Crystal record: YSe5 (Cmcm)

YSe5 was modelled from ScSe5 (Cmcm) by replacing Sc by Y.

How was it computed?
Structure relaxed by r2SCAN+D3(BJ) in the program VASP. Also run on that structure: the hybrid HSE06+D3(BJ) (VASP). Relaxed separately: rev-vdW-DF2 (VASP).

Computing times, on virtual CPUs of a shared Intel Xeon server
Method | k-points | One run
r2SCAN+D3(BJ) (VASP) | 8×8×3 | 5.4 min on 4 CPUs
rev-vdW-DF2 (VASP) | 8×8×3 | 2 min on 12 CPUs
v2-sregTM (VASP) | 8×8×3 | 6.4 min on 2 CPUs
HSE06+D3(BJ) (VASP) | 8×8×4 | 95 min on 16 CPUs
One run is the wall time to compute the 12-atom cell from scratch, at fixed geometry with those k-points, plus any analysis of its bands, orbitals and charges, which differs between methods. HSE06+D3(BJ) (VASP) takes its exact exchange from every second k-point along each axis.

The cell's proportions changed by 24% as it relaxed. A machine-learned potential finds that this structure, once disturbed, distorts and gains at least 7 meV per atom. HSE06+D3(BJ) tends to make a metal's bands too wide and its moments too large, so a GGA is often nearer to measurement. The density of states is a broadened average over interpolated bands, and can be 20% or more from the value at the Fermi level itself.

Where are the atoms?
The crystal is orthorhombic (Cmcm). Its primitive cell in extended XYZ format, in Å:
12
Lattice="-3.939 0 0 -1.9695 7.5477 0 0 0 -11.0581" pbc="T T T"
Y -3.939 1.97 -8.294
Y -1.97 5.578 -2.765
Se -1.97 4.313 -8.294
Se -3.939 3.235 -2.765
Se -3.939 4.13 -10.238
Se -1.97 3.418 -0.82
Se -1.97 3.418 -4.709
Se -3.939 4.13 -6.349
Se -3.939 7.201 -3.968
Se -1.97 0.347 -7.09
Se -1.97 0.347 -9.497
Se -3.939 7.201 -1.561

What does the calculation predict?
Property | Method and value
Formation energy (eV/atom) | r2SCAN+D3(BJ) gives −0.759, rev-vdW-DF2 gives −0.677
Volume per atom (Å³) | r2SCAN+D3(BJ) gives 27.40, rev-vdW-DF2 gives 27.23
Density of states within 0.4 eV of E_F (states/eV per atom) | r2SCAN+D3(BJ) gives 0.46, HSE06+D3(BJ) gives 0.34, rev-vdW-DF2 gives 0.49

It has no band gap in r2SCAN+D3(BJ), and the states at the Fermi level are mainly Se p. It has none in HSE06+D3(BJ) either.